Relaxed structures: Ga5As2Sb3

Films of Ga5As2Sb3 with (11-20) faces were cut to different thicknesses. Each has the bulk's composition, and bare surfaces. Indices refer to the conventional cell of the ordered crystal (R3m). On the cubic axes of the simpler crystal in which As and Sb aren't told apart, (11-20) is of the type {110}. The in-plane lattice was held at the bulk's, and all atoms relaxed.

Ga5As2Sb3 (R3m), relaxed in PBE (VASP):
{"group": "R3m", "cell": {"a": 4.272, "c": 52.192}, "sites": [["As", "3a", 0, 0, 0.0522], ["As", "3a", 0, 0, 0.4478], ["Ga", "3a", 0, 0, 0.0046], ["Ga", "3a", 0, 0, 0.1986], ["Ga", "3a", 0, 0, 0.3999], ["Ga", "3a", 0, 0, 0.6017], ["Ga", "3a", 0, 0, 0.7953], ["Sb", "3a", 0, 0, 0.2499], ["Sb", "3a", 0, 0, 0.6529], ["Sb", "3a", 0, 0, 0.847]]}

The (11-20) surface of Ga5As2Sb3 (R3m), 4.3 Å film, relaxed in PBE (VASP):
20
Lattice="17.5714 0 0 -1.0386 7.3261 0 0 0 15.136" pbc="T T F"
Sb 16.439 1.413 6.107
Sb 9.093 2.591 6.116
Sb 12.247 5.672 6.103
As 1.947 4.277 6.414
As 4.95 7.03 6.425
Ga 14.131 0.63 7.236
Ga 9.938 4.885 7.218
Ga 6.768 1.908 7.254
Ga -0.249 3.628 7.328
Ga 2.748 6.427 7.344
Ga 3.267 2.764 7.792
Ga -0.769 7.291 7.808
Ga 10.457 1.222 7.918
Ga 13.612 4.293 7.9
Ga 6.249 5.571 7.882
As 2.466 0.614 8.722
As 5.47 3.367 8.711
Sb 12.766 2.009 9.033
Sb 15.92 5.076 9.029
Sb 8.573 6.254 9.02

The (11-20) surface of Ga5As2Sb3 (R3m), 6.4 Å film, relaxed in PBE (VASP):
30
Lattice="17.5714 0 0 -1.0386 7.3261 0 0 0 17.272" pbc="T T F"
Sb 12.432 5.445 6.148
Sb 16.719 1.088 6.163
Sb 9.174 2.464 6.15
As 2.202 4.069 6.404
As 5.056 6.945 6.399
Ga 14.172 0.601 6.842
Ga 9.895 4.937 6.829
Ga -0.156 3.556 6.891
Ga 6.676 1.968 6.981
Ga 2.736 6.416 7.029
Ga -0.007 0.282 8.636
As 2.51 0.553 8.636
Ga 10.029 1.706 8.636
Sb 12.749 2.01 8.636
Ga 2.96 3.103 8.636
As 5.468 3.427 8.636
Ga 13.247 4.676 8.636
Sb 15.957 4.967 8.636
Ga 5.827 5.999 8.636
Sb 8.521 6.359 8.636
Ga 2.736 6.416 10.243
Ga 6.676 1.968 10.291
Ga 14.172 0.601 10.43
Ga -0.156 3.556 10.381
Ga 9.895 4.937 10.443
As 2.202 4.069 10.868
As 5.056 6.945 10.873
Sb 16.719 1.088 11.109
Sb 9.174 2.464 11.122
Sb 12.432 5.445 11.124

The (11-20) surface of Ga5As2Sb3 (R3m), 8.5 Å film, relaxed in PBE (VASP):
40
Lattice="17.5714 0 0 -1.0386 7.3261 0 0 0 19.408" pbc="T T F"
Sb 12.428 5.443 6.047
Sb 16.74 1.103 6.06
Sb 9.13 2.468 6.067
As 2.203 4.087 6.454
As 5.06 6.943 6.474
Ga 14.243 0.535 6.879
Ga 9.945 4.868 6.891
Ga -0.13 3.5 6.989
Ga 6.717 1.938 7.121
Ga 2.772 6.395 7.195
Ga 10.16 1.576 8.408
Ga 13.331 4.566 8.445
Ga 0.053 0.194 8.455
Ga 3.004 3.039 8.594
Ga 5.938 5.91 8.59
As 2.533 0.521 8.729
Sb 12.828 1.935 8.659
As 5.497 3.381 8.731
Sb 16 4.916 8.703
Sb 8.612 6.281 8.709
Sb 16.519 1.253 10.705
Sb 9.131 2.618 10.699
As 2.013 4.184 10.679
Sb 12.309 5.598 10.749
As 4.978 7.044 10.677
Ga 6.457 2.247 10.818
Ga 2.485 6.702 10.814
Ga 13.851 0.903 10.963
Ga -0.466 3.857 10.953
Ga 9.641 5.239 11
Ga 3.291 2.732 12.213
Ga 6.197 5.601 12.287
Ga -0.649 7.163 12.419
Ga 10.464 1.205 12.517
Ga 13.723 4.198 12.529
As 5.579 3.28 12.934
As 2.723 0.424 12.954
Sb 16.22 4.766 13.348
Sb 8.61 6.131 13.341
Sb 12.948 1.78 13.361
